Relaxed structures: LuNi7O12

In LuNi7O12, every Lu atom was replaced by Sc, In or La. Each began in the structure of LuNi7O12, and the atoms and the lattice relaxed within its symmetry.

LuNi7O12 (Im-3), spin-polarized, unstable to distortion according to a learned potential, relaxed in PBEsol (VASP) (doubtful):
{"group": "Im-3", "cell": {"a": 7.08}, "sites": [["Lu", "2a", 0, 0, 0], ["Ni", "6b", 0, 0, 0.5], ["Ni", "8c", 0.25, 0.25, 0.25], ["O", "24g", 0, 0.3039, 0.1683]]}

LuNi7O12 (Im-3), spin-polarized, unstable to distortion according to a learned potential, relaxed in N12 (VASP) (doubtful):
{"group": "Im-3", "cell": {"a": 7.08}, "sites": [["Lu", "2a", 0, 0, 0], ["Ni", "6b", 0, 0, 0.5], ["Ni", "8c", 0.25, 0.25, 0.25], ["O", "24g", 0, 0.3033, 0.1683]]}

ScNi7O12 (Im-3), spin-polarized, unstable to distortion according to a learned potential, relaxed in PBEsol (VASP) (doubtful):
{"group": "Im-3", "cell": {"a": 7.04}, "sites": [["Ni", "6b", 0, 0, 0.5], ["Ni", "8c", 0.25, 0.25, 0.25], ["O", "24g", 0, 0.3004, 0.1659], ["Sc", "2a", 0, 0, 0]]}

ScNi7O12 (Im-3), spin-polarized, unstable to distortion according to a learned potential, relaxed in N12 (VASP) (doubtful):
{"group": "Im-3", "cell": {"a": 7.037}, "sites": [["Ni", "6b", 0, 0, 0.5], ["Ni", "8c", 0.25, 0.25, 0.25], ["O", "24g", 0, 0.2999, 0.166], ["Sc", "2a", 0, 0, 0]]}

InNi7O12 (Im-3), spin-polarized, unstable to distortion according to a learned potential, relaxed in PBEsol (VASP) (doubtful):
{"group": "Im-3", "cell": {"a": 7.076}, "sites": [["In", "2a", 0, 0, 0], ["Ni", "6b", 0, 0, 0.5], ["Ni", "8c", 0.25, 0.25, 0.25], ["O", "24g", 0, 0.3042, 0.1682]]}

InNi7O12 (Im-3), spin-polarized, unstable to distortion according to a learned potential, relaxed in N12 (VASP) (doubtful):
{"group": "Im-3", "cell": {"a": 7.073}, "sites": [["In", "2a", 0, 0, 0], ["Ni", "6b", 0, 0, 0.5], ["Ni", "8c", 0.25, 0.25, 0.25], ["O", "24g", 0, 0.3039, 0.1682]]}

LaNi7O12 (Im-3), spin-polarized, relaxed in PBEsol (VASP) (doubtful):
{"group": "Im-3", "cell": {"a": 7.151}, "sites": [["La", "2a", 0, 0, 0], ["Ni", "6b", 0, 0, 0.5], ["Ni", "8c", 0.25, 0.25, 0.25], ["O", "24g", 0, 0.3126, 0.175]]}

LaNi7O12 (Im-3), spin-polarized, relaxed in N12 (VASP) (doubtful):
{"group": "Im-3", "cell": {"a": 7.154}, "sites": [["La", "2a", 0, 0, 0], ["Ni", "6b", 0, 0, 0.5], ["Ni", "8c", 0.25, 0.25, 0.25], ["O", "24g", 0, 0.312, 0.1747]]}

LaNi7O12 (Im-3), held on the lattice of LuNi7O12, spin-polarized, relaxed in r2SCAN (VASP):
{"group": "Im-3", "cell": {"a": 7.137}, "sites": [["La", "2a", 0, 0, 0], ["Ni", "6b", 0, 0, 0.5], ["Ni", "8c", 0.25, 0.25, 0.25], ["O", "24g", 0, 0.3134, 0.1793]]}

LaNi7O12 (Im-3), held on the lattice of LuNi7O12, spin-polarized, relaxed in PBEsol (VASP) (doubtful):
{"group": "Im-3", "cell": {"a": 7.08}, "sites": [["La", "2a", 0, 0, 0], ["Ni", "6b", 0, 0, 0.5], ["Ni", "8c", 0.25, 0.25, 0.25], ["O", "24g", 0, 0.3127, 0.1761]]}

LaNi7O12 (Im-3), held on the lattice of LuNi7O12, spin-polarized, relaxed in N12 (VASP) (doubtful):
{"group": "Im-3", "cell": {"a": 7.081}, "sites": [["La", "2a", 0, 0, 0], ["Ni", "6b", 0, 0, 0.5], ["Ni", "8c", 0.25, 0.25, 0.25], ["O", "24g", 0, 0.312, 0.1758]]}
